Relaxed structures: AuCuSnBi

The amount of Pb in AuCuSnBi was varied, by putting it in place of one Sn atom (next to 4 Au and 2 Cu) in cells of 32 and 16 atoms. In each cell the atoms and the lattice relaxed.

AuCuSnBi (Pmm2), relaxed in LAK (VASP):
{"group": "Pmm2", "cell": {"a": 4.418, "b": 5.601, "c": 7.898}, "sites": [["Au", "2h", 0.5, 0.253, 0.5032], ["Bi", "1a", 0, 0, 0.3036], ["Bi", "1c", 0.5, 0, 0.8603], ["Cu", "2g", 0, 0.2718, 0.999], ["Sn", "1b", 0, 0.5, 0.6827], ["Sn", "1d", 0.5, 0.5, 0.1492]]}

AuCuSnBi (Pmm2), relaxed in vdW-DF (SIESTA):
{"group": "Pmm2", "cell": {"a": 4.51, "b": 5.602, "c": 8.01}, "sites": [["Au", "2h", 0.5, 0.2519, 0.5031], ["Bi", "1a", 0, 0, 0.3066], ["Bi", "1c", 0.5, 0, 0.8543], ["Cu", "2g", 0, 0.266, 0.9973], ["Sn", "1b", 0, 0.5, 0.6822], ["Sn", "1d", 0.5, 0.5, 0.156]]}

Pb substituting for Sn (next to 4 Au and 2 Cu) in AuCuSnBi (Pmm2), 12.5% Pb, relaxed in PBE (VASP):
{"group": "Fmm2", "cell": {"a": 10.971, "b": 17.389, "c": 15.592}, "sites": [["Au", "16e", 0.1238, 0.1249, 0.999], ["Au", "16e", 0.1242, 0.1296, 0.501], ["Bi", "8b", 0.25, 0.25, 0.1], ["Bi", "8d", 0.2446, 0, 0.5935], ["Bi", "16e", 0.2483, 0.1244, 0.3246], ["Cu", "8d", 0.1175, 0, 0.7509], ["Cu", "8d", 0.1201, 0, 0.2431], ["Cu", "16e", 0.1172, 0.2496, 0.7526], ["Pb", "4a", 0, 0, 0.4048], ["Sn", "4a", 0, 0, 0.9078], ["Sn", "8c", 0, 0.1251, 0.6725], ["Sn", "8c", 0, 0.1261, 0.1712], ["Sn", "8c", 0, 0.2492, 0.9083]]}

Pb substituting for Sn (next to 4 Au and 2 Cu) in AuCuSnBi (Pmm2), 12.5% Pb, relaxed in vdW-DF (SIESTA):
{"group": "Fmm2", "cell": {"a": 11.208, "b": 18.007, "c": 16.136}, "sites": [["Au", "16e", 0.124, 0.1249, 0.9989], ["Au", "16e", 0.1242, 0.1298, 0.5005], ["Bi", "8b", 0.25, 0.25, 0.1002], ["Bi", "8d", 0.2435, 0, 0.5926], ["Bi", "16e", 0.2476, 0.124, 0.3242], ["Cu", "8d", 0.1175, 0, 0.7507], ["Cu", "8d", 0.1202, 0, 0.2423], ["Cu", "16e", 0.1176, 0.2493, 0.7534], ["Pb", "4a", 0, 0, 0.4051], ["Sn", "4a", 0, 0, 0.9081], ["Sn", "8c", 0, 0.1252, 0.6725], ["Sn", "8c", 0, 0.1266, 0.1718], ["Sn", "8c", 0, 0.249, 0.9091]]}

Pb substituting for Sn (next to 4 Au and 2 Cu) in AuCuSnBi (Pmm2), 25% Pb, relaxed in PBE (VASP):
{"group": "Fmm2", "cell": {"a": 8.809, "b": 10.967, "c": 15.494}, "sites": [["Au", "16e", 0.2398, 0.1242, 0.0014], ["Bi", "8b", 0.25, 0.25, 0.3235], ["Bi", "8c", 0, 0.2403, 0.5948], ["Cu", "8c", 0, 0.117, 0.7518], ["Cu", "8c", 0, 0.1211, 0.245], ["Pb", "4a", 0, 0, 0.4074], ["Sn", "4a", 0, 0, 0.9082], ["Sn", "8d", 0.2489, 0, 0.1744]]}

Pb substituting for Sn (next to 4 Au and 2 Cu) in AuCuSnBi (Pmm2), 25% Pb, relaxed in LAK (VASP):
{"group": "Fmm2", "cell": {"a": 8.959, "b": 11.165, "c": 15.911}, "sites": [["Au", "16e", 0.2362, 0.1238, 0.0016], ["Bi", "8b", 0.25, 0.25, 0.3191], ["Bi", "8c", 0, 0.2347, 0.5941], ["Cu", "8c", 0, 0.1158, 0.7526], ["Cu", "8c", 0, 0.1225, 0.2426], ["Pb", "4a", 0, 0, 0.4069], ["Sn", "4a", 0, 0, 0.9098], ["Sn", "8d", 0.2495, 0, 0.1801]]}

Pb substituting for Sn (next to 4 Au and 2 Cu) in AuCuSnBi (Pmm2), 25% Pb, relaxed in vdW-DF (SIESTA):
{"group": "Fmm2", "cell": {"a": 9.127, "b": 11.2, "c": 16.036}, "sites": [["Au", "16e", 0.2401, 0.1241, 0.0011], ["Bi", "8b", 0.25, 0.25, 0.3232], ["Bi", "8c", 0, 0.2395, 0.5944], ["Cu", "8c", 0, 0.1172, 0.7522], ["Cu", "8c", 0, 0.1216, 0.2448], ["Pb", "4a", 0, 0, 0.4078], ["Sn", "4a", 0, 0, 0.9091], ["Sn", "8d", 0.249, 0, 0.1748]]}
